Relaxed structures: MgZn3O4

One point defect at a time was put into MgZn3O4: O vacancy (site 1 of 4); Zn-on-Mg antisite. The perfect cell has 32 atoms. Its lattice was held, and the atoms relaxed.

A neutral O vacancy (site 1 of 4) in MgZn3O4 (Pm), 32-atom cell, relaxed in PBEsol (VASP):
31
Lattice="-5.1931 0 -5.6091 5.1937 0 -5.6096 5.1934 -6.5125 -0.0003" pbc="T T T"
O 3.163 -4.884 -10.313
Mg 2.612 -3.257 -9.352
O 5.815 -6.484 -9.313
O 3.271 -6.501 -7.479
O 8.361 -6.475 -7.461
Zn -0.033 -3.261 -7.49
O 3.271 -3.267 -7.479
Zn 5.272 -6.36 -7.378
Zn 5.272 -3.408 -7.378
O 0.626 -4.884 -6.552
O 0.617 -1.608 -6.56
Zn 2.608 -4.884 -6.542
Zn 7.56 -4.884 -6.532
Zn -2.566 -1.618 -6.539
Zn 2.628 -1.638 -6.539
Zn 5.264 -4.884 -4.873
Zn -0.047 -4.884 -4.69
O 3.27 -4.884 -4.688
O -1.984 -1.623 -4.654
Zn 0.004 -1.642 -4.658
O 3.21 -1.633 -4.654
Zn 5.197 -1.614 -4.659
Mg 2.618 -6.493 -3.753
O 5.811 -6.483 -3.77
Mg 2.618 -3.276 -3.753
O 5.811 -3.286 -3.77
O 0.621 -3.285 -3.703
Mg 2.612 0.001 -3.742
Zn 5.16 -6.508 -1.881
O 3.167 -3.294 -1.852
O 0.617 -1.648 -0.951

A neutral Zn-on-Mg antisite in MgZn3O4 (Pm), 32-atom cell, relaxed in PBEsol (VASP):
32
Lattice="-5.1931 0 -5.6091 5.1937 0 -5.6096 5.1934 -6.5125 -0.0003" pbc="T T T"
O 3.206 -4.875 -10.272
Mg 2.6 -3.247 -9.354
O 0.601 0 -9.356
Zn -0.002 -3.254 -7.475
O 3.211 -3.261 -7.482
Zn 5.191 -3.259 -7.475
O -1.976 0 -7.488
Zn 0.007 0 -7.468
O 3.212 0 -7.479
O 0.623 -4.885 -6.55
Zn 2.612 -4.894 -6.541
O 5.818 -4.884 -6.543
Zn 7.806 -4.877 -6.539
Zn -2.582 -1.619 -6.541
O 0.624 -1.629 -6.543
Zn 2.613 -1.635 -6.538
Zn -0.011 -4.875 -4.68
O 3.212 -4.886 -4.667
Zn 5.19 -4.895 -4.667
O -1.982 -1.626 -4.666
Zn -0.003 -1.618 -4.667
O 3.205 -1.638 -4.662
Zn 5.182 -1.637 -4.681
Mg 2.62 0 -3.756
O 0.621 -3.254 -3.743
Mg 2.6 -3.266 -3.744
O 5.815 -3.258 -3.743
Zn -2.604 0 -3.749
O 0.643 0 -3.742
O 3.21 -3.252 -1.873
Zn 0.002 0 -1.876
O 0.623 -1.628 -0.941
